AuAg2In (P-6m2)

The starting structure is that of Ag3In (P-6m2), with 1/3 of the Ag replaced by Au in one ordered arrangement.

The geometry is from PBEsol (420 eV cutoff) under symmetry constraints. Values from the machine-learned potential PET-OMat-S follow a separate relaxation.

Computing times, on virtual CPUs of a shared Intel Xeon (Granite Rapids) server
Method | k-points | One run
PBEsol | 14×14×4 | 34 s on 1 CPU
r2SCAN | 14×14×4 | 44 s on 1 CPU
PET-OMat-S | n/a | under 1 s on 1 CPU
One run is the wall time to compute the 4-atom cell from scratch, at fixed geometry with those k-points, plus any analysis of its bands, orbitals and charges, which differs between methods.

The plasma energy is the unscreened one, from the bands' slopes on the Fermi surface, which was sampled on a fine grid of its own, and not on the k-mesh. It is not the plasmon's energy, which is shifted by transitions between bands. Among metals that have been measured, Drude fits to optical data mostly come within 10% of such values for simple and noble metals. They are up to about 40% lower for transition metals and their compounds, and lower still for strongly correlated ones. The mean over directions is a root mean square. Spin-orbit coupling can matter with Au: in tests on metals with 5d elements, it lowered the plasma energy by 5% typically and 17% at most. The resistivity is only the part that phonons cause in a perfect, ordered crystal, by the Boltzmann equation with harmonic phonons and no thermal expansion. In tests, half of 39 compounds measured 1.2 to 2 times PBEsol's, in part from their defects. A third measured more, carbides often several times as much, and a few somewhat less. Spin-orbit coupling is left out, and can matter with Au: in tests with Ta, W, Re, Ir and Pt, leaving it out put the resistivity 4 to 36% low. The mean over directions is the inverse of the mean conductivity, and is near a polycrystal's value.

The crystal is hexagonal (P-6m2). Its primitive cell in extended XYZ format, in Å:
4
Lattice="2.9934 0 0 -1.4967 2.5924 0 0 0 9.3417" pbc="T T T"
Ag 0 1.728 2.39
Ag 0 1.728 6.952
In 0 0 0
Au 0 0 4.671

Property | PBEsol | PET-OMat-S
Formation energy (eV/atom) | 0.006 | 0.006
Volume per atom (Å³) | 18.12 | 19.41
Resistivity from phonons at 300 K (mean over directions), in μΩ cm | 6.19 | n/a
Drude plasma energy (mean over directions), in eV | 7.22 | n/a

It has no band gap in PBEsol.

At 0 K, PBEsol finds no imaginary vibration in a supercell of 72 atoms.